Crystal record: In2Ga2PSbN2 (Pm)

This crystal was modelled from In2Al2PAs3 (Pmm2; itself made from In4PAs3 by substitution) by replacing 33.3% of the As by Sb in an ordered pattern, then replacing Al by Ga, then replacing As by N.

The DFT code relaxed the cell in r2SCAN, with the DFT code's soft PAW datasets, plane waves to 500 eV, Gaussian smearing of 0.1 eV. A copy was also relaxed with the hybrid HSE06, PBEsol and the machine-learned potential PET-OMat-S.

Computing times, on virtual CPUs of a shared AMD EPYC server
Method | k-points | One run
r2SCAN | 10×5×7 | 2.9 min on 1 CPU
PBEsol | 10×5×7 | 1.8 min on 1 CPU
r2SCAN+SOC | 10×5×7 | 2.2 min on 8 CPUs
HSE06 | 10×5×7 | 2.8 min on 8 CPUs
PET-OMat-S | n/a | under 1 s on 1 CPU
One run is the wall time to compute the 8-atom cell from scratch, at fixed geometry with those k-points, plus any analysis of its bands, orbitals and charges, which differs between methods.

The formation energy's elemental references include orthorhombic P. HSE06 tends to make a metal's bands too wide and its moments too large, so a GGA is often nearer to measurement. The density of states is a broadened average over interpolated bands, and can be 20% or more from the value at the Fermi level itself.

The crystal is monoclinic (Pm). Its primitive cell in POSCAR format:
In2Ga2PSbN2
1.0
3.7631 0 0
0 7.7309 0.0346
0 0.0257 5.296
Ga P Sb N In
2 1 1 2 2
Direct
0 0.2073 0.9175
0 0.7801 0.0392
0 0.5168 0.779
0.5 0.2399 0.2369
0 0.9685 0.7799
0.5 0.7786 0.2274
0.5 0.958 0.5523
0.5 0.5506 0.4678

Formation energy (eV/atom): r2SCAN gives −0.048, HSE06 gives 0.033, PBEsol gives 0.019, PET-OMat-S gives 0.030
Volume per atom (Å³): r2SCAN gives 19.26, HSE06 gives 19.17, PBEsol gives 18.96, PET-OMat-S gives 19.76
Bulk modulus (GPa): PBEsol gives 83, PET-OMat-S gives 75
Density of states within 0.4 eV of E_F (states/eV per atom): r2SCAN gives 0.10, HSE06 gives 0.06, PBEsol gives 0.16
Shear modulus (GPa): PBEsol gives 33, PET-OMat-S gives 39
Debye temperature from elasticity (K): PBEsol gives 294, PET-OMat-S gives 318

It has no band gap in r2SCAN. It has none in HSE06 either.

At 0 K, r2SCAN finds no imaginary vibration at the zone centre.